Relaxed structures: WO2F2

Biaxial strain was applied to WO2F2 in the (100) plane. Positive strain is tensile. Indices refer to the conventional cell of the ordered crystal (Pmc21). The atoms and the rest of the lattice relaxed, so that the only stress is the imposed one.

WO2F2 (Pmc21), -2% biaxial strain in the (100) plane, relaxed in rev-vdW-DF2 (VASP) (doubtful):
{"group": "Pmc2_1", "cell": {"a": 6.556, "b": 3.809, "c": 7.549}, "sites": [["F", "4c", 0.2837, 0.0002, 0.5432], ["O", "2a", 0, 0.005, 0.2825], ["O", "2a", 0, 0.4814, 0.0347], ["W", "2a", 0, 0.0518, 0.5192]]}

WO2F2 (Pmc21), -1% biaxial strain in the (100) plane, relaxed in rev-vdW-DF2 (VASP) (doubtful):
{"group": "Pmc2_1", "cell": {"a": 6.546, "b": 3.847, "c": 7.626}, "sites": [["F", "4c", 0.2828, 0.0088, 0.0448], ["O", "2a", 0, 0.0043, 0.283], ["O", "2a", 0, 0.4881, 0.0333], ["W", "2a", 0, 0.0503, 0.5169]]}

WO2F2 (Pmc21), +1% biaxial strain in the (100) plane, relaxed in rev-vdW-DF2 (VASP) (doubtful):
{"group": "Pmc2_1", "cell": {"a": 6.505, "b": 3.925, "c": 7.78}, "sites": [["F", "4c", 0.2819, 0.0208, 0.0468], ["O", "2a", 0, 0.0024, 0.2847], ["O", "2a", 0, 0.4996, 0.0315], ["W", "2a", 0, 0.0487, 0.5131]]}

WO2F2 (Pmc21), +2% biaxial strain in the (100) plane, relaxed in rev-vdW-DF2 (VASP) (doubtful):
{"group": "Pmc2_1", "cell": {"a": 6.481, "b": 3.964, "c": 7.857}, "sites": [["F", "4c", 0.2816, 0.0274, 0.048], ["O", "2a", 0, 0.0029, 0.2856], ["O", "2a", 0, 0.4946, 0.5299], ["W", "2a", 0, 0.0484, 0.5113]]}

WO2F2 (Pmc21), +2% biaxial strain in the (100) plane, other dimensions held, relaxed in rev-vdW-DF2 (VASP) (doubtful):
{"group": "Pmc2_1", "cell": {"a": 6.522, "b": 3.964, "c": 7.857}, "sites": [["F", "4c", 0.2799, 0.0272, 0.048], ["O", "2a", 0, 0.0029, 0.2857], ["O", "2a", 0, 0.4946, 0.5299], ["W", "2a", 0, 0.0484, 0.5113]]}
